Trigonal TlInGeCl3I3 from first principles

This crystal was built from Tl2SnCl3I3 (R3m; itself made from Tl2TeCl6 by substitution) by replacing Sn by Ge, then replacing 50% of the Tl by In in an ordered pattern.

PBE: plane-wave DFT (VASP), gave the structure
HSE06@PBE: hybrid DFT (GPAW), at the PBE geometry
PET-OMat-S: machine-learned potential, relaxed for itself

Computing times, on virtual CPUs of a shared server
Method | k-points | One run
PBE (VASP) | 4×4×4 | not given
r2SCAN (GPAW) | 4×4×4 | 3.5 min on 4 CPUs
HSE06@PBE (GPAW) | 2×2×2 | 56 s on 2 CPUs
PET-OMat-S | n/a | under 1 s on 1 CPU
One run is the wall time to compute the 9-atom cell from scratch, at fixed geometry with those k-points, plus any analysis of its bands, orbitals and charges, which differs between methods.

A machine-learned potential finds that this structure, once disturbed, distorts and gains at least 10 meV per atom. Spin-orbit coupling is left out of the properties listed below, though the crystal holds I and Tl. The formation energy's elemental references include the I2 molecule.

data_TlInGeCl3I3
_symmetry_space_group_name_H-M 'R3m'
_symmetry_Int_Tables_number 160
_cell_length_a 7.866
_cell_length_b 7.866
_cell_length_c 18.595
_cell_angle_alpha 90
_cell_angle_beta 90
_cell_angle_gamma 120
loop_
_atom_site_label
_atom_site_fract_x
_atom_site_fract_y
_atom_site_fract_z
Cl1 0.5259 0.0519 0.2475
Ge1 0 0 0.9846
I1 0.1652 0.3303 0.0745
In1 0 0 0.2772
Tl1 0 0 0.7721

Tl has 3 Cl at 3.27 Å; In has 3 I at 3.34 Å; Ge has 3 Cl at 2.32 and 3 I at 2.80 Å.

Property | PBE | HSE06@PBE | PET-OMat-S
Band gap (eV) | 0.21 | 0.87 | n/a
Formation energy (eV/atom) | −0.654 | n/a | −0.736
Volume per atom (Å³) | 36.90 | n/a | 37.51

The PBE gap is so narrow that the bands may be crossed or inverted. LDA in the program GPAW disagrees on the volume per atom, giving 29.53 Å³.

At 0 K, PET-OMat-S finds it unstable, with imaginary vibration at the zone centre (down to 26i cm⁻¹).